Relaxed structures: Cd4SSe2Te

Biaxial strain was applied to Cd4SSe2Te in the (10-10) plane. Positive strain is tensile. Indices refer to the conventional cell of the ordered crystal (R3m). The atoms and the rest of the lattice relaxed, so that the only stress is the imposed one.

Cd4SSe2Te (R3m), relaxed in BEEF-vdW (VASP):
{"group": "R3m", "cell": {"a": 4.446, "c": 43.634}, "sites": [["Cd", "3a", 0, 0, 0.2489], ["Cd", "3a", 0, 0, 0.5066], ["Cd", "3a", 0, 0, 0.7471], ["Cd", "3a", 0, 0, 0.9978], ["S", "3a", 0, 0, 0.5657], ["Se", "3a", 0, 0, 0.0599], ["Se", "3a", 0, 0, 0.311], ["Te", "3a", 0, 0, 0.8131]]}

Cd4SSe2Te (R3m), relaxed in r2SCAN+SOC (our DFT code):
{"group": "R3m", "cell": {"a": 4.363, "c": 42.833}, "sites": [["Cd", "3a", 0, 0, 0.0022], ["Cd", "3a", 0, 0, 0.2531], ["Cd", "3a", 0, 0, 0.4933], ["Cd", "3a", 0, 0, 0.7511], ["S", "3a", 0, 0, 0.4341], ["Se", "3a", 0, 0, 0.689], ["Se", "3a", 0, 0, 0.9401], ["Te", "3a", 0, 0, 0.1871]]}

Cd4SSe2Te (R3m), relaxed in HISS (our DFT code):
{"group": "R3m", "cell": {"a": 4.344, "c": 42.678}, "sites": [["Cd", "3a", 0, 0, 0.0021], ["Cd", "3a", 0, 0, 0.253], ["Cd", "3a", 0, 0, 0.4935], ["Cd", "3a", 0, 0, 0.751], ["S", "3a", 0, 0, 0.4343], ["Se", "3a", 0, 0, 0.689], ["Se", "3a", 0, 0, 0.9401], ["Te", "3a", 0, 0, 0.187]]}

Cd4SSe2Te (R3m), relaxed in HSE06 (our DFT code):
{"group": "R3m", "cell": {"a": 4.369, "c": 42.923}, "sites": [["Cd", "3a", 0, 0, 0.0021], ["Cd", "3a", 0, 0, 0.253], ["Cd", "3a", 0, 0, 0.4935], ["Cd", "3a", 0, 0, 0.751], ["S", "3a", 0, 0, 0.4343], ["Se", "3a", 0, 0, 0.689], ["Se", "3a", 0, 0, 0.9401], ["Te", "3a", 0, 0, 0.187]]}

Cd4SSe2Te (R3m), relaxed in LDA (CP2K):
{"group": "R3m", "cell": {"a": 4.299, "c": 42.188}, "sites": [["Cd", "3a", 0, 0, 0.249], ["Cd", "3a", 0, 0, 0.5066], ["Cd", "3a", 0, 0, 0.7469], ["Cd", "3a", 0, 0, 0.9978], ["S", "3a", 0, 0, 0.5659], ["Se", "3a", 0, 0, 0.0599], ["Se", "3a", 0, 0, 0.3111], ["Te", "3a", 0, 0, 0.8128]]}

Cd4SSe2Te (R3m), -2% biaxial strain in the (10-10) plane, relaxed in r2SCAN (our DFT code):
{"group": "Cm", "cell": {"a": 7.723, "b": 4.277, "c": 14.177, "beta": 99.29}, "sites": [["Cd", "2a", 0.0088, 0.5, 0.5194], ["Cd", "2a", 0.2487, 0, 0.7455], ["Cd", "2a", 0.2487, 0.5, 0.2393], ["Cd", "2a", 0.4999, 0.5, 0.9921], ["S", "2a", 0.0634, 0.5, 0.6995], ["Se", "2a", 0.0587, 0, 0.1806], ["Se", "2a", 0.3101, 0, 0.9342], ["Te", "2a", 0.3117, 0.5, 0.4397]]}

Cd4SSe2Te (R3m), -2% biaxial strain in the (10-10) plane, relaxed in PBEsol (our DFT code):
{"group": "Cm", "cell": {"a": 7.653, "b": 4.237, "c": 14.057, "beta": 99.33}, "sites": [["Cd", "2a", 0.0001, 0, 0.9921], ["Cd", "2a", 0.0091, 0.5, 0.5197], ["Cd", "2a", 0.2485, 0, 0.7451], ["Cd", "2a", 0.2489, 0.5, 0.2394], ["S", "2a", 0.0632, 0.5, 0.6995], ["Se", "2a", 0.0587, 0, 0.1807], ["Se", "2a", 0.31, 0, 0.934], ["Te", "2a", 0.3115, 0.5, 0.4395]]}

Cd4SSe2Te (R3m), -2% biaxial strain in the (10-10) plane, relaxed in BEEF-vdW (VASP):
{"group": "Cm", "cell": {"a": 7.862, "b": 4.357, "c": 14.443, "beta": 99.34}, "sites": [["Cd", "2a", 0.0089, 0.5, 0.5191], ["Cd", "2a", 0.2485, 0.5, 0.2399], ["Cd", "2a", 0.2486, 0, 0.7455], ["Cd", "2a", 0.4998, 0.5, 0.9923], ["S", "2a", 0.0635, 0.5, 0.6988], ["Se", "2a", 0.0587, 0, 0.1807], ["Se", "2a", 0.3101, 0, 0.9339], ["Te", "2a", 0.3119, 0.5, 0.44]]}

Cd4SSe2Te (R3m), -2% biaxial strain in the (10-10) plane, relaxed in HISS (our DFT code):
{"group": "Cm", "cell": {"a": 7.68, "b": 4.257, "c": 14.128, "beta": 99.35}, "sites": [["Cd", "2a", 0.0086, 0.5, 0.519], ["Cd", "2a", 0.2488, 0.5, 0.2395], ["Cd", "2a", 0.2488, 0, 0.7457], ["Cd", "2a", 0.4999, 0.5, 0.9924], ["S", "2a", 0.0634, 0.5, 0.6988], ["Se", "2a", 0.0588, 0, 0.1807], ["Se", "2a", 0.3101, 0, 0.9342], ["Te", "2a", 0.3116, 0.5, 0.4396]]}

Cd4SSe2Te (R3m), -2% biaxial strain in the (10-10) plane, relaxed in HSE06 (our DFT code):
{"group": "Cm", "cell": {"a": 7.723, "b": 4.282, "c": 14.209, "beta": 99.35}, "sites": [["Cd", "2a", 0.0086, 0.5, 0.519], ["Cd", "2a", 0.2487, 0.5, 0.2396], ["Cd", "2a", 0.2487, 0, 0.7458], ["Cd", "2a", 0.4999, 0.5, 0.9925], ["S", "2a", 0.0635, 0.5, 0.6987], ["Se", "2a", 0.0588, 0, 0.1807], ["Se", "2a", 0.3101, 0, 0.9341], ["Te", "2a", 0.3116, 0.5, 0.4396]]}

Cd4SSe2Te (R3m), -2% biaxial strain in the (10-10) plane, relaxed in LDA (CP2K):
{"group": "Cm", "cell": {"a": 7.611, "b": 4.213, "c": 13.965, "beta": 99.34}, "sites": [["Cd", "2a", 0.0001, 0, 0.992], ["Cd", "2a", 0.0091, 0.5, 0.5194], ["Cd", "2a", 0.2485, 0, 0.7456], ["Cd", "2a", 0.2487, 0.5, 0.239], ["S", "2a", 0.0631, 0.5, 0.6997], ["Se", "2a", 0.0587, 0, 0.1806], ["Se", "2a", 0.3102, 0, 0.9343], ["Te", "2a", 0.3116, 0.5, 0.4393]]}

Cd4SSe2Te (R3m), -1% biaxial strain in the (10-10) plane, relaxed in r2SCAN (our DFT code):
{"group": "Cm", "cell": {"a": 7.64, "b": 4.321, "c": 14.338, "beta": 99.64}, "sites": [["Cd", "2a", 0.0077, 0.5, 0.5197], ["Cd", "2a", 0.2478, 0.5, 0.2401], ["Cd", "2a", 0.2488, 0, 0.7461], ["Cd", "2a", 0.4988, 0.5, 0.9928], ["S", "2a", 0.0647, 0.5, 0.6985], ["Se", "2a", 0.0593, 0, 0.1801], ["Se", "2a", 0.3105, 0, 0.9336], ["Te", "2a", 0.3123, 0.5, 0.4392]]}

Cd4SSe2Te (R3m), -1% biaxial strain in the (10-10) plane, relaxed in PBEsol (our DFT code):
{"group": "Cm", "cell": {"a": 7.57, "b": 4.28, "c": 14.215, "beta": 99.65}, "sites": [["Cd", "2a", 0.008, 0.5, 0.5199], ["Cd", "2a", 0.2478, 0.5, 0.2402], ["Cd", "2a", 0.2487, 0, 0.7458], ["Cd", "2a", 0.4989, 0.5, 0.9929], ["S", "2a", 0.0646, 0.5, 0.6985], ["Se", "2a", 0.0593, 0, 0.1802], ["Se", "2a", 0.3105, 0, 0.9334], ["Te", "2a", 0.3123, 0.5, 0.4391]]}

Cd4SSe2Te (R3m), -1% biaxial strain in the (10-10) plane, relaxed in BEEF-vdW (VASP):
{"group": "Cm", "cell": {"a": 7.781, "b": 4.402, "c": 14.606, "beta": 99.67}, "sites": [["Cd", "2a", 0.008, 0.5, 0.5194], ["Cd", "2a", 0.2476, 0.5, 0.2406], ["Cd", "2a", 0.2488, 0, 0.7461], ["Cd", "2a", 0.4987, 0.5, 0.9929], ["S", "2a", 0.0647, 0.5, 0.6979], ["Se", "2a", 0.0592, 0, 0.1802], ["Se", "2a", 0.3104, 0, 0.9334], ["Te", "2a", 0.3127, 0.5, 0.4396]]}

Cd4SSe2Te (R3m), -1% biaxial strain in the (10-10) plane, relaxed in HISS (our DFT code):
{"group": "Cm", "cell": {"a": 7.601, "b": 4.3, "c": 14.287, "beta": 99.67}, "sites": [["Cd", "2a", 0.0076, 0.5, 0.5193], ["Cd", "2a", 0.2478, 0.5, 0.2403], ["Cd", "2a", 0.2489, 0, 0.7463], ["Cd", "2a", 0.4989, 0.5, 0.9931], ["S", "2a", 0.0646, 0.5, 0.6979], ["Se", "2a", 0.0594, 0, 0.1802], ["Se", "2a", 0.3105, 0, 0.9336], ["Te", "2a", 0.3123, 0.5, 0.4392]]}

Cd4SSe2Te (R3m), -1% biaxial strain in the (10-10) plane, relaxed in HSE06 (our DFT code):
{"group": "Cm", "cell": {"a": 7.644, "b": 4.325, "c": 14.369, "beta": 99.67}, "sites": [["Cd", "2a", 0.0076, 0.5, 0.5193], ["Cd", "2a", 0.2478, 0.5, 0.2404], ["Cd", "2a", 0.2488, 0, 0.7464], ["Cd", "2a", 0.4989, 0.5, 0.9932], ["S", "2a", 0.0646, 0.5, 0.6978], ["Se", "2a", 0.0594, 0, 0.1802], ["Se", "2a", 0.3105, 0, 0.9336], ["Te", "2a", 0.3123, 0.5, 0.4392]]}

Cd4SSe2Te (R3m), -1% biaxial strain in the (10-10) plane, relaxed in LDA (CP2K):
{"group": "Cm", "cell": {"a": 7.529, "b": 4.256, "c": 14.122, "beta": 99.67}, "sites": [["Cd", "2a", 0.0079, 0.5, 0.5196], ["Cd", "2a", 0.2478, 0.5, 0.2399], ["Cd", "2a", 0.2488, 0, 0.7462], ["Cd", "2a", 0.499, 0.5, 0.9928], ["S", "2a", 0.0646, 0.5, 0.6987], ["Se", "2a", 0.0593, 0, 0.1801], ["Se", "2a", 0.3106, 0, 0.9338], ["Te", "2a", 0.3122, 0.5, 0.4389]]}

Cd4SSe2Te (R3m), +1% biaxial strain in the (10-10) plane, relaxed in r2SCAN (our DFT code):
{"group": "Cm", "cell": {"a": 7.479, "b": 4.408, "c": 14.661, "beta": 100.38}, "sites": [["Cd", "2a", 0.0031, 0, 0.0059], ["Cd", "2a", 0.251, 0.5, 0.2527], ["Cd", "2a", 0.2539, 0, 0.7586], ["Cd", "2a", 0.4945, 0, 0.4798], ["S", "2a", 0.433, 0, 0.3032], ["Se", "2a", 0.1885, 0.5, 0.0675], ["Se", "2a", 0.4396, 0.5, 0.8208], ["Te", "2a", 0.1864, 0, 0.5615]]}

Cd4SSe2Te (R3m), +1% biaxial strain in the (10-10) plane, relaxed in PBEsol (our DFT code):
{"group": "Cm", "cell": {"a": 7.407, "b": 4.366, "c": 14.534, "beta": 100.36}, "sites": [["Cd", "2a", 0.0032, 0, 0.0058], ["Cd", "2a", 0.2512, 0.5, 0.253], ["Cd", "2a", 0.2539, 0, 0.7584], ["Cd", "2a", 0.4944, 0, 0.4795], ["S", "2a", 0.433, 0, 0.3032], ["Se", "2a", 0.1885, 0.5, 0.0676], ["Se", "2a", 0.4395, 0.5, 0.8207], ["Te", "2a", 0.1864, 0, 0.5617]]}

Cd4SSe2Te (R3m), +1% biaxial strain in the (10-10) plane, relaxed in BEEF-vdW (VASP):
{"group": "Cm", "cell": {"a": 7.624, "b": 4.491, "c": 14.932, "beta": 100.34}, "sites": [["Cd", "2a", 0.0031, 0, 0.0059], ["Cd", "2a", 0.251, 0.5, 0.2529], ["Cd", "2a", 0.2536, 0, 0.7582], ["Cd", "2a", 0.4947, 0, 0.48], ["S", "2a", 0.4333, 0, 0.3037], ["Se", "2a", 0.1886, 0.5, 0.0676], ["Se", "2a", 0.4394, 0.5, 0.8206], ["Te", "2a", 0.1863, 0, 0.5611]]}

Cd4SSe2Te (R3m), +1% biaxial strain in the (10-10) plane, relaxed in HISS (our DFT code):
{"group": "Cm", "cell": {"a": 7.448, "b": 4.387, "c": 14.605, "beta": 100.32}, "sites": [["Cd", "2a", 0.0054, 0.5, 0.5199], ["Cd", "2a", 0.2462, 0.5, 0.2415], ["Cd", "2a", 0.249, 0, 0.7474], ["Cd", "2a", 0.497, 0.5, 0.9943], ["S", "2a", 0.0667, 0.5, 0.6964], ["Se", "2a", 0.0605, 0, 0.1793], ["Se", "2a", 0.3115, 0, 0.9326], ["Te", "2a", 0.3136, 0.5, 0.4385]]}

Cd4SSe2Te (R3m), +1% biaxial strain in the (10-10) plane, relaxed in HSE06 (our DFT code):
{"group": "Cm", "cell": {"a": 7.492, "b": 4.413, "c": 14.688, "beta": 100.32}, "sites": [["Cd", "2a", 0.003, 0, 0.0056], ["Cd", "2a", 0.2509, 0.5, 0.2526], ["Cd", "2a", 0.2538, 0, 0.7584], ["Cd", "2a", 0.4946, 0, 0.4802], ["S", "2a", 0.4333, 0, 0.3037], ["Se", "2a", 0.1885, 0.5, 0.0674], ["Se", "2a", 0.4395, 0.5, 0.8206], ["Te", "2a", 0.1864, 0, 0.5615]]}

Cd4SSe2Te (R3m), +1% biaxial strain in the (10-10) plane, relaxed in LDA (CP2K):
{"group": "Cm", "cell": {"a": 7.364, "b": 4.342, "c": 14.438, "beta": 100.36}, "sites": [["Cd", "2a", 0.0033, 0, 0.0059], ["Cd", "2a", 0.2509, 0.5, 0.2525], ["Cd", "2a", 0.2541, 0, 0.759], ["Cd", "2a", 0.4947, 0, 0.4796], ["S", "2a", 0.4327, 0, 0.303], ["Se", "2a", 0.1884, 0.5, 0.0672], ["Se", "2a", 0.4395, 0.5, 0.8208], ["Te", "2a", 0.1864, 0, 0.562]]}

Cd4SSe2Te (R3m), +2% biaxial strain in the (10-10) plane, relaxed in r2SCAN (our DFT code):
{"group": "Cm", "cell": {"a": 7.401, "b": 4.452, "c": 14.822, "beta": 100.75}, "sites": [["Cd", "2a", 0.004, 0, 0.0053], ["Cd", "2a", 0.251, 0.5, 0.2522], ["Cd", "2a", 0.2547, 0, 0.758], ["Cd", "2a", 0.4956, 0, 0.4796], ["S", "2a", 0.432, 0, 0.3039], ["Se", "2a", 0.1879, 0.5, 0.0679], ["Se", "2a", 0.439, 0.5, 0.8212], ["Te", "2a", 0.1858, 0, 0.5618]]}

Cd4SSe2Te (R3m), +2% biaxial strain in the (10-10) plane, relaxed in PBEsol (our DFT code):
{"group": "Cm", "cell": {"a": 7.326, "b": 4.41, "c": 14.695, "beta": 100.76}, "sites": [["Cd", "2a", 0.0043, 0.5, 0.5209], ["Cd", "2a", 0.2453, 0.5, 0.2419], ["Cd", "2a", 0.2489, 0, 0.7476], ["Cd", "2a", 0.4959, 0.5, 0.9947], ["S", "2a", 0.0681, 0.5, 0.6961], ["Se", "2a", 0.0612, 0, 0.1789], ["Se", "2a", 0.312, 0, 0.9319], ["Te", "2a", 0.3142, 0.5, 0.438]]}

Cd4SSe2Te (R3m), +2% biaxial strain in the (10-10) plane, relaxed in BEEF-vdW (VASP):
{"group": "Cm", "cell": {"a": 7.547, "b": 4.535, "c": 15.094, "beta": 100.67}, "sites": [["Cd", "2a", 0.0042, 0.5, 0.5204], ["Cd", "2a", 0.2455, 0.5, 0.2421], ["Cd", "2a", 0.2492, 0, 0.7476], ["Cd", "2a", 0.496, 0.5, 0.9945], ["S", "2a", 0.0677, 0.5, 0.6957], ["Se", "2a", 0.0611, 0, 0.179], ["Se", "2a", 0.312, 0, 0.932], ["Te", "2a", 0.3144, 0.5, 0.4386]]}

Cd4SSe2Te (R3m), +2% biaxial strain in the (10-10) plane, relaxed in r2SCAN+SOC (our DFT code):
{"group": "Cm", "cell": {"a": 7.399, "b": 4.45, "c": 14.82, "beta": 100.74}, "sites": [["Cd", "2a", 0.004, 0, 0.0053], ["Cd", "2a", 0.251, 0.5, 0.2522], ["Cd", "2a", 0.2548, 0, 0.7581], ["Cd", "2a", 0.4954, 0, 0.4795], ["S", "2a", 0.432, 0, 0.3039], ["Se", "2a", 0.1879, 0.5, 0.0679], ["Se", "2a", 0.4391, 0.5, 0.8213], ["Te", "2a", 0.1857, 0, 0.5619]]}

Cd4SSe2Te (R3m), +2% biaxial strain in the (10-10) plane, relaxed in HISS (our DFT code):
{"group": "Cm", "cell": {"a": 7.375, "b": 4.431, "c": 14.763, "beta": 100.65}, "sites": [["Cd", "2a", 0.0038, 0, 0.0052], ["Cd", "2a", 0.2509, 0.5, 0.2521], ["Cd", "2a", 0.2546, 0, 0.7579], ["Cd", "2a", 0.4957, 0, 0.4799], ["S", "2a", 0.4324, 0, 0.3043], ["Se", "2a", 0.1879, 0.5, 0.0678], ["Se", "2a", 0.4389, 0.5, 0.821], ["Te", "2a", 0.1858, 0, 0.5617]]}

Cd4SSe2Te (R3m), +2% biaxial strain in the (10-10) plane, relaxed in HSE06 (our DFT code):
{"group": "Cm", "cell": {"a": 7.419, "b": 4.456, "c": 14.847, "beta": 100.64}, "sites": [["Cd", "2a", 0.0038, 0, 0.0051], ["Cd", "2a", 0.2508, 0.5, 0.2521], ["Cd", "2a", 0.2545, 0, 0.7579], ["Cd", "2a", 0.4958, 0, 0.48], ["S", "2a", 0.4325, 0, 0.3044], ["Se", "2a", 0.1879, 0.5, 0.0678], ["Se", "2a", 0.4389, 0.5, 0.821], ["Te", "2a", 0.1858, 0, 0.5617]]}

Cd4SSe2Te (R3m), +2% biaxial strain in the (10-10) plane, relaxed in LDA (CP2K):
{"group": "Cm", "cell": {"a": 7.286, "b": 4.385, "c": 14.596, "beta": 100.7}, "sites": [["Cd", "2a", 0.0042, 0, 0.0053], ["Cd", "2a", 0.2509, 0.5, 0.252], ["Cd", "2a", 0.2549, 0, 0.7584], ["Cd", "2a", 0.4959, 0, 0.4794], ["S", "2a", 0.4317, 0, 0.3038], ["Se", "2a", 0.1878, 0.5, 0.0677], ["Se", "2a", 0.4388, 0.5, 0.8212], ["Te", "2a", 0.1858, 0, 0.5623]]}

Cd4SSe2Te (R3m), +2% biaxial strain in the (10-10) plane, other dimensions held, relaxed in r2SCAN (our DFT code):
{"group": "Cm", "cell": {"a": 7.559, "b": 4.452, "c": 14.781, "beta": 99.82}, "sites": [["Cd", "2a", 0.0057, 0.5, 0.5198], ["Cd", "2a", 0.2453, 0.5, 0.2415], ["Cd", "2a", 0.2487, 0, 0.7475], ["Cd", "2a", 0.4965, 0.5, 0.9942], ["S", "2a", 0.0667, 0.5, 0.6963], ["Se", "2a", 0.0604, 0, 0.1793], ["Se", "2a", 0.3118, 0, 0.9326], ["Te", "2a", 0.315, 0.5, 0.4389]]}

Cd4SSe2Te (R3m), +2% biaxial strain in the (10-10) plane, other dimensions held, relaxed in PBEsol (our DFT code):
{"group": "Cm", "cell": {"a": 7.488, "b": 4.41, "c": 14.653, "beta": 99.81}, "sites": [["Cd", "2a", 0.0058, 0.5, 0.5201], ["Cd", "2a", 0.2453, 0.5, 0.2415], ["Cd", "2a", 0.2485, 0, 0.7473], ["Cd", "2a", 0.4964, 0.5, 0.9942], ["S", "2a", 0.0667, 0.5, 0.6962], ["Se", "2a", 0.0604, 0, 0.1794], ["Se", "2a", 0.3117, 0, 0.9325], ["Te", "2a", 0.3152, 0.5, 0.4387]]}

Cd4SSe2Te (R3m), +2% biaxial strain in the (10-10) plane, other dimensions held, relaxed in BEEF-vdW (VASP):
{"group": "Cm", "cell": {"a": 7.701, "b": 4.535, "c": 15.056, "beta": 99.82}, "sites": [["Cd", "2a", 0.0053, 0.5, 0.5196], ["Cd", "2a", 0.2457, 0.5, 0.2419], ["Cd", "2a", 0.2488, 0, 0.7473], ["Cd", "2a", 0.4966, 0.5, 0.9942], ["S", "2a", 0.0665, 0.5, 0.6958], ["Se", "2a", 0.0605, 0, 0.1795], ["Se", "2a", 0.3117, 0, 0.9325], ["Te", "2a", 0.3149, 0.5, 0.4393]]}

Cd4SSe2Te (R3m), +2% biaxial strain in the (10-10) plane, other dimensions held, relaxed in HISS (our DFT code):
{"group": "Cm", "cell": {"a": 7.524, "b": 4.431, "c": 14.726, "beta": 99.81}, "sites": [["Cd", "2a", 0.0054, 0.5, 0.5195], ["Cd", "2a", 0.2456, 0.5, 0.2416], ["Cd", "2a", 0.2488, 0, 0.7476], ["Cd", "2a", 0.4967, 0.5, 0.9944], ["S", "2a", 0.0665, 0.5, 0.6959], ["Se", "2a", 0.0606, 0, 0.1794], ["Se", "2a", 0.3118, 0, 0.9327], ["Te", "2a", 0.3148, 0.5, 0.4389]]}

Cd4SSe2Te (R3m), +2% biaxial strain in the (10-10) plane, other dimensions held, relaxed in HSE06 (our DFT code):
{"group": "Cm", "cell": {"a": 7.567, "b": 4.456, "c": 14.811, "beta": 99.81}, "sites": [["Cd", "2a", 0.0054, 0.5, 0.5194], ["Cd", "2a", 0.2456, 0.5, 0.2417], ["Cd", "2a", 0.2488, 0, 0.7476], ["Cd", "2a", 0.4967, 0.5, 0.9945], ["S", "2a", 0.0664, 0.5, 0.6958], ["Se", "2a", 0.0605, 0, 0.1795], ["Se", "2a", 0.3118, 0, 0.9327], ["Te", "2a", 0.3147, 0.5, 0.4389]]}

Cd4SSe2Te (R3m), +2% biaxial strain in the (10-10) plane, other dimensions held, relaxed in LDA (CP2K):
{"group": "Cm", "cell": {"a": 7.447, "b": 4.385, "c": 14.557, "beta": 99.82}, "sites": [["Cd", "2a", 0.0055, 0.5, 0.5199], ["Cd", "2a", 0.2452, 0.5, 0.2411], ["Cd", "2a", 0.2487, 0, 0.7477], ["Cd", "2a", 0.4964, 0.5, 0.9942], ["S", "2a", 0.0669, 0.5, 0.6964], ["Se", "2a", 0.0605, 0, 0.1794], ["Se", "2a", 0.3119, 0, 0.9329], ["Te", "2a", 0.3149, 0.5, 0.4385]]}
